Computed properties of La5ScSb6 (C2/m)

This crystal was modelled from La5YSb6 (C2/m) by replacing Y by Sc.

How was it computed?
VASP relaxed the cell in r2SCAN, with PBE PAW potentials (Sc_sv, Sb, La), a 500 eV cutoff, Gaussian smearing of 0.1 eV. That geometry also served for TM (VASP). A copy was also relaxed with PBEsol (VASP) and the machine-learned potential PET-MAD-S 1.6.

Computing times, on virtual CPUs of a shared Intel Xeon server
Method | k-points | One run
r2SCAN (VASP) | 5×5×5 | 4.8 min on 16 CPUs
PBEsol (VASP) | 5×5×5 | 3.3 min on 16 CPUs
OFR2 (VASP) | 5×5×5 | 11 min on 6 CPUs
TM (VASP) | 5×5×5 | 27 min on 6 CPUs
HSE06 (VASP) | 6×6×6 | 2.2 h on 16 CPUs
PET-MAD-S 1.6 | n/a | under 1 s on 1 CPU
One run is the wall time to compute the 12-atom cell from scratch, at fixed geometry with those k-points, plus any analysis of its bands, orbitals and charges, which differs between methods. HSE06 (VASP) takes its exact exchange from every second k-point along each axis.

TM is Tao and Mo's meta-GGA, which comes from an expansion of the density matrix. The density of states is a broadened average over interpolated bands, and can be 20% or more from the value at the Fermi level itself.

Where are the atoms?
The crystal is monoclinic (C2/m). Its primitive cell in extended XYZ format, in Å:
12
Lattice="3.9553 -6.8503 -0.0016 3.9553 6.8503 -0.0016 -2.6456 0 7.4581" pbc="T T T"
Sc 2.632 0 3.727
Sb 0.111 0 5.546
Sb 5.154 0 1.909
Sb 3.89 -2.187 5.516
Sb 1.375 2.187 1.939
Sb 1.375 -2.187 1.939
Sb 3.89 2.187 5.516
La 0 0 0
La 3.955 -2.332 -0.002
La 3.955 2.332 -0.002
La 2.632 -4.585 3.727
La 2.632 4.585 3.727

What does the calculation predict?
Property | Method and value
Formation energy (eV/atom) | r2SCAN gives −1.434, PBEsol gives −1.174, PET-MAD-S 1.6 gives −1.415
Volume per atom (Å³) | r2SCAN gives 33.67, PBEsol gives 32.06, PET-MAD-S 1.6 gives 33.48
Bulk modulus (GPa) | PET-MAD-S 1.6 gives 49
Density of states within 0.4 eV of E_F (states/eV per atom) | r2SCAN gives 0.13, PBEsol gives 0.23, TM gives 0.20

It has no band gap in r2SCAN, and the states at the Fermi level are mainly Sb p and La d. It has none in HSE06 either.

What is known of its stability?
At 0 K, PET-MAD-S 1.6 finds no imaginary vibration at the zone centre.